Relaxed structures: Sc4RhAu2Ag

Films of Sc4RhAu2Ag with (11-20) faces were cut to different thicknesses. Each has the bulk's composition, and bare surfaces. Indices refer to the conventional cell of the ordered crystal (R-3m). On the cubic axes of the simpler crystal in which Rh and Ag aren't told apart, (11-20) is of the type {110}. The in-plane lattice was held at the bulk's, and all atoms relaxed.

Sc4RhAu2Ag (R-3m), relaxed in PBEsol:
{"group": "R-3m", "cell": {"a": 4.7, "c": 22.975}, "sites": [["Ag", "3b", 0, 0, 0.5], ["Au", "6c", 0, 0, 0.2459], ["Rh", "3a", 0, 0, 0], ["Sc", "6c", 0, 0, 0.1196], ["Sc", "6c", 0, 0, 0.3705]]}

The (11-20) surface of Sc4RhAu2Ag (R-3m), 4.7 Å film, relaxed in r2SCAN:
16
Lattice="8.1925 -0.0017 0 -2.7414 7.7396 0 0 0 15.3502" pbc="T T F"
Sc 6.929 1.11 6.474
Sc 4.205 3.075 6.468
Sc 1.247 4.663 6.468
Sc -1.478 6.627 6.474
Ag 4.096 -0.001 6.575
Au 1.538 1.872 6.665
Au 3.913 5.866 6.665
Rh -1.371 3.87 6.935
Rh 0 0 8.415
Au 5.284 1.996 8.685
Au 0.167 5.742 8.685
Ag 2.726 3.869 8.775
Sc 2.617 0.793 8.882
Sc -0.107 2.758 8.877
Sc 5.558 4.98 8.877
Sc 2.834 6.945 8.882

The (11-20) surface of Sc4RhAu2Ag (R-3m), 4.7 Å film, relaxed in PBEsol:
16
Lattice="8.1248 -0.0011 0 -2.7183 7.6743 0 0 0 15.3502" pbc="T T F"
Sc 6.868 1.096 6.476
Sc 4.171 3.046 6.454
Sc 1.236 4.627 6.454
Sc -1.462 6.577 6.476
Ag 4.062 -0.001 6.616
Au 1.523 1.853 6.684
Au 3.884 5.82 6.684
Rh -1.359 3.837 6.934
Rh 0 0 8.416
Au 5.243 1.983 8.666
Ag 2.703 3.837 8.734
Au 0.164 5.69 8.666
Sc 2.595 0.79 8.896
Sc -0.103 2.74 8.874
Sc 5.509 4.934 8.874
Sc 2.812 6.883 8.896

The (11-20) surface of Sc4RhAu2Ag (R-3m), 7.1 Å film, relaxed in r2SCAN:
24
Lattice="8.1925 -0.0017 0 -2.7414 7.7396 0 0 0 17.7004" pbc="T T F"
Sc 4.234 3.034 6.42
Sc 1.217 4.704 6.42
Ag 4.096 -0.001 6.54
Sc 6.945 1.105 6.535
Sc -1.494 6.633 6.535
Au 1.495 1.885 6.648
Au 3.956 5.853 6.648
Rh -1.371 3.87 6.81
Rh 0 0 8.85
Sc 2.675 0.887 8.85
Au 5.347 1.937 8.85
Sc -0.046 2.881 8.85
Ag 2.726 3.869 8.85
Sc 5.497 4.857 8.85
Au 0.104 5.801 8.85
Sc 2.776 6.85 8.85
Rh -1.371 3.87 10.89
Au 1.495 1.885 11.052
Au 3.956 5.853 11.052
Ag 4.096 -0.001 11.16
Sc 6.945 1.105 11.166
Sc -1.494 6.633 11.166
Sc 4.234 3.034 11.281
Sc 1.217 4.704 11.281

The (11-20) surface of Sc4RhAu2Ag (R-3m), 7.1 Å film, relaxed in PBEsol:
24
Lattice="8.1248 -0.0011 0 -2.7183 7.6743 0 0 0 17.7004" pbc="T T F"
Sc 4.199 3.004 6.437
Sc 1.208 4.67 6.437
Ag 4.062 -0.001 6.569
Sc 6.885 1.09 6.552
Sc -1.479 6.583 6.552
Au 1.483 1.87 6.663
Au 3.923 5.804 6.663
Rh -1.359 3.837 6.828
Rh 0 0 8.85
Sc 2.655 0.881 8.85
Au 5.298 1.934 8.85
Sc -0.041 2.851 8.85
Ag 2.703 3.837 8.85
Sc 5.448 4.822 8.85
Au 0.109 5.739 8.85
Sc 2.752 6.793 8.85
Rh -1.359 3.837 10.872
Au 1.483 1.87 11.037
Au 3.923 5.804 11.037
Ag 4.062 -0.001 11.132
Sc 6.885 1.09 11.149
Sc -1.479 6.583 11.149
Sc 4.199 3.004 11.263
Sc 1.208 4.67 11.263

The (11-20) surface of Sc4RhAu2Ag (R-3m), 9.4 Å film, relaxed in r2SCAN:
32
Lattice="8.1925 -0.0017 0 -2.7414 7.7396 0 0 0 20.0506" pbc="T T F"
Sc 4.255 3.046 6.379
Sc 1.196 4.692 6.379
Ag 4.096 -0.001 6.527
Sc 6.97 1.095 6.498
Sc -1.519 6.643 6.498
Au 1.519 1.881 6.631
Au 3.932 5.857 6.631
Rh -1.371 3.87 6.842
Rh 0 0 8.709
Ag 2.726 3.869 8.701
Au 5.342 1.947 8.769
Au 0.109 5.791 8.769
Sc 2.653 0.9 8.87
Sc -0.068 2.862 8.878
Sc 5.519 4.876 8.878
Sc 2.798 6.838 8.87
Sc 6.889 1.006 11.173
Sc 4.169 2.968 11.18
Sc 1.282 4.77 11.18
Sc -1.438 6.732 11.173
Ag 4.096 -0.001 11.35
Au 1.48 1.921 11.282
Rh -1.371 3.87 11.342
Au 3.971 5.817 11.282
Rh 0 0 13.208
Au 5.302 1.987 13.42
Au 0.149 5.751 13.42
Ag 2.726 3.869 13.523
Sc -0.148 2.773 13.552
Sc 5.599 4.965 13.552
Sc 2.567 0.822 13.672
Sc 2.884 6.916 13.672

The (11-20) surface of Sc4RhAu2Ag (R-3m), 9.4 Å film, relaxed in PBEsol:
32
Lattice="8.1248 -0.0011 0 -2.7183 7.6743 0 0 0 20.0506" pbc="T T F"
Sc 4.216 3.017 6.389
Sc 1.191 4.656 6.389
Sc 6.909 1.082 6.518
Sc -1.502 6.592 6.518
Ag 4.062 -0.001 6.588
Au 1.506 1.866 6.665
Au 3.901 5.807 6.665
Rh -1.359 3.837 6.868
Rh 0 0 8.708
Ag 2.703 3.837 8.69
Au 5.294 1.936 8.755
Au 0.112 5.737 8.755
Sc 2.63 0.892 8.895
Sc -0.065 2.835 8.892
Sc 5.471 4.839 8.892
Sc 2.777 6.781 8.895
Sc 6.83 1.001 11.159
Sc 4.136 2.944 11.156
Sc 1.271 4.729 11.156
Sc -1.424 6.672 11.159
Au 1.472 1.9 11.296
Rh -1.359 3.837 11.342
Au 3.935 5.773 11.296
Ag 4.062 -0.001 11.36
Rh 0 0 13.183
Au 5.26 1.97 13.386
Au 0.146 5.703 13.386
Sc -0.143 2.754 13.533
Ag 2.703 3.837 13.463
Sc 5.55 4.919 13.533
Sc 2.55 0.819 13.661
Sc 2.857 6.854 13.661

The (11-20) surface of Sc4RhAu2Ag (R-3m), 11.8 Å film, relaxed in r2SCAN:
40
Lattice="8.1925 -0.0017 0 -2.7414 7.7396 0 0 0 22.4007" pbc="T T F"
Sc 4.248 3.035 6.381
Sc 1.203 4.703 6.381
Ag 4.096 -0.001 6.522
Sc 6.96 1.094 6.5
Sc -1.509 6.644 6.5
Au 1.497 1.892 6.623
Au 3.954 5.846 6.623
Rh -1.371 3.87 6.816
Ag 2.726 3.869 8.712
Rh 0 0 8.759
Sc 2.643 0.902 8.837
Au 5.332 1.925 8.776
Au 0.119 5.813 8.776
Sc 2.808 6.836 8.837
Sc -0.08 2.875 8.862
Sc 5.531 4.862 8.862
Ag 4.096 -0.001 11.2
Sc 6.895 1.019 11.2
Au 1.412 1.909 11.2
Sc 4.186 2.953 11.2
Rh -1.371 3.87 11.2
Sc 1.265 4.785 11.2
Au 4.039 5.829 11.2
Sc -1.444 6.718 11.2
Sc -0.08 2.875 13.538
Sc 5.531 4.862 13.538
Rh 0 0 13.642
Sc 2.643 0.902 13.564
Au 5.332 1.925 13.625
Au 0.119 5.813 13.625
Sc 2.808 6.836 13.564
Ag 2.726 3.869 13.689
Rh -1.371 3.87 15.585
Au 1.497 1.892 15.778
Au 3.954 5.846 15.778
Ag 4.096 -0.001 15.879
Sc 6.96 1.094 15.9
Sc -1.509 6.644 15.9
Sc 4.248 3.035 16.019
Sc 1.203 4.703 16.019

The (11-20) surface of Sc4RhAu2Ag (R-3m), 11.8 Å film, relaxed in PBEsol:
40
Lattice="8.1248 -0.0011 0 -2.7183 7.6743 0 0 0 22.4007" pbc="T T F"
Sc 4.208 3.004 6.411
Sc 1.198 4.67 6.411
Sc 6.898 1.079 6.534
Sc -1.492 6.594 6.534
Ag 4.062 -0.001 6.583
Au 1.481 1.878 6.662
Au 3.926 5.795 6.662
Rh -1.359 3.837 6.851
Ag 2.703 3.837 8.728
Rh 0 0 8.783
Au 5.284 1.917 8.784
Au 0.122 5.756 8.784
Sc 2.622 0.895 8.862
Sc -0.076 2.85 8.883
Sc 5.483 4.823 8.883
Sc 2.785 6.778 8.862
Ag 4.062 -0.001 11.2
Sc 6.836 1.013 11.2
Au 1.4 1.897 11.2
Sc 4.15 2.928 11.2
Rh -1.359 3.837 11.2
Sc 1.256 4.745 11.2
Au 4.006 5.776 11.2
Sc -1.43 6.66 11.2
Sc 2.622 0.895 13.538
Sc -0.076 2.85 13.518
Sc 5.483 4.823 13.518
Sc 2.785 6.778 13.538
Rh 0 0 13.617
Au 5.284 1.917 13.617
Au 0.122 5.756 13.617
Ag 2.703 3.837 13.672
Rh -1.359 3.837 15.55
Au 1.481 1.878 15.739
Au 3.926 5.795 15.739
Ag 4.062 -0.001 15.818
Sc 6.898 1.079 15.866
Sc -1.492 6.594 15.866
Sc 4.208 3.004 15.99
Sc 1.198 4.67 15.99
